Relaxed structures: LaCuIn

Films of LaCuIn with (10-10) faces were cut to different thicknesses. Each has the bulk's composition, and bare surfaces. The in-plane lattice was held at the bulk's, and all atoms relaxed.

LaCuIn (P-62m), relaxed in PBEsol:
{"group": "P-62m", "cell": {"a": 7.435, "c": 4.245}, "sites": [["Cu", "1a", 0, 0, 0], ["Cu", "2d", "1/3", "2/3", 0.5], ["In", "3g", 0, 0.2424, 0.5], ["La", "3f", 0, 0.582, 0]]}

The (10-10) surface of LaCuIn (P-62m), 6.4 Å film, relaxed in r2SCAN:
9
Lattice="7.593 0 0 0 4.2431 0 0 0 18.3731" pbc="T T F"
La 2.273 0 6.646
Cu 7.547 2.122 7.22
In 4.748 2.122 7.538
Cu 3.791 0 9.187
La 6.843 0 9.187
In 1.99 2.122 9.187
In 4.748 2.122 10.835
Cu 7.547 2.122 11.153
La 2.273 0 11.727

The (10-10) surface of LaCuIn (P-62m), 6.4 Å film, relaxed in PBEsol:
9
Lattice="7.4269 0 0 0 4.2534 0 0 0 18.3731" pbc="T T F"
La 2.198 0 6.679
Cu 7.396 2.127 7.251
In 4.65 2.127 7.546
Cu 3.703 0 9.187
La 6.708 0 9.187
In 1.95 2.127 9.187
In 4.65 2.127 10.827
Cu 7.396 2.127 11.122
La 2.198 0 11.694

The (10-10) surface of LaCuIn (P-62m), 12.9 Å film, relaxed in r2SCAN:
18
Lattice="7.593 0 0 0 4.2431 0 0 0 24.8007" pbc="T T F"
La 2.278 0 6.56
Cu 7.574 2.122 7.123
In 4.731 2.122 7.473
La 6.893 0 9.075
Cu 3.793 0 9.163
In 1.969 2.122 9.16
In 4.726 2.122 10.7
Cu 7.586 2.122 11.281
La 2.212 0 11.843
La 6.009 0 12.957
Cu 3.789 2.122 13.519
In 0.93 2.122 14.101
Cu 7.589 0 15.637
In 5.765 2.122 15.641
La 3.096 0 15.725
In 0.934 2.122 17.328
Cu 3.778 2.122 17.678
La 6.074 0 18.24

The (10-10) surface of LaCuIn (P-62m), 12.9 Å film, relaxed in PBEsol:
18
Lattice="7.4269 0 0 0 4.2534 0 0 0 24.8007" pbc="T T F"
La 2.196 0 6.663
Cu 7.417 2.127 7.224
In 4.632 2.127 7.55
La 6.749 0 9.143
Cu 3.706 0 9.222
In 1.918 2.127 9.228
In 4.633 2.127 10.741
Cu 0.001 2.127 11.317
La 2.169 0 11.86
La 5.882 0 12.941
Cu 3.714 2.127 13.483
In 0.919 2.127 14.06
Cu 7.419 0 15.579
In 5.632 2.127 15.573
La 3.036 0 15.657
In 0.918 2.127 17.25
Cu 3.704 2.127 17.577
La 5.909 0 18.137

The (10-10) surface of LaCuIn (P-62m), 19.3 Å film, relaxed in r2SCAN:
27
Lattice="7.593 0 0 0 4.2431 0 0 0 31.2283" pbc="T T F"
La 2.265 0 6.479
Cu 7.571 2.122 7.038
In 4.716 2.122 7.398
La 6.888 0 8.985
Cu 3.781 0 9.091
In 1.957 2.122 9.091
In 4.72 2.122 10.624
Cu 7.583 2.122 11.213
La 2.209 0 11.775
La 6.023 0 12.87
Cu 3.809 2.122 13.43
In 0.929 2.122 14.036
Cu 0.02 0 15.614
La 3.186 0 15.614
In 5.792 2.122 15.614
In 0.929 2.122 17.192
Cu 3.809 2.122 17.798
La 6.023 0 18.358
La 2.209 0 19.453
Cu 7.583 2.122 20.015
In 4.72 2.122 20.604
Cu 3.781 0 22.137
In 1.957 2.122 22.137
La 6.888 0 22.243
In 4.716 2.122 23.83
Cu 7.571 2.122 24.19
La 2.265 0 24.749

The (10-10) surface of LaCuIn (P-62m), 19.3 Å film, relaxed in PBEsol:
27
Lattice="7.4269 0 0 0 4.2534 0 0 0 31.2283" pbc="T T F"
La 2.184 0 6.655
Cu 7.412 2.127 7.216
In 4.619 2.127 7.545
La 6.742 0 9.131
Cu 3.692 0 9.219
In 1.907 2.127 9.229
In 4.624 2.127 10.737
Cu 7.42 2.127 11.318
La 2.165 0 11.858
La 5.892 0 12.929
Cu 3.73 2.127 13.476
In 0.919 2.127 14.054
Cu 0.024 0 15.614
La 3.119 0 15.614
In 5.649 2.127 15.614
In 0.919 2.127 17.174
Cu 3.73 2.127 17.752
La 5.892 0 18.3
La 2.165 0 19.37
Cu 7.42 2.127 19.91
In 4.624 2.127 20.492
Cu 3.692 0 22.009
In 1.907 2.127 21.999
La 6.742 0 22.097
In 4.619 2.127 23.684
Cu 7.412 2.127 24.013
La 2.184 0 24.573
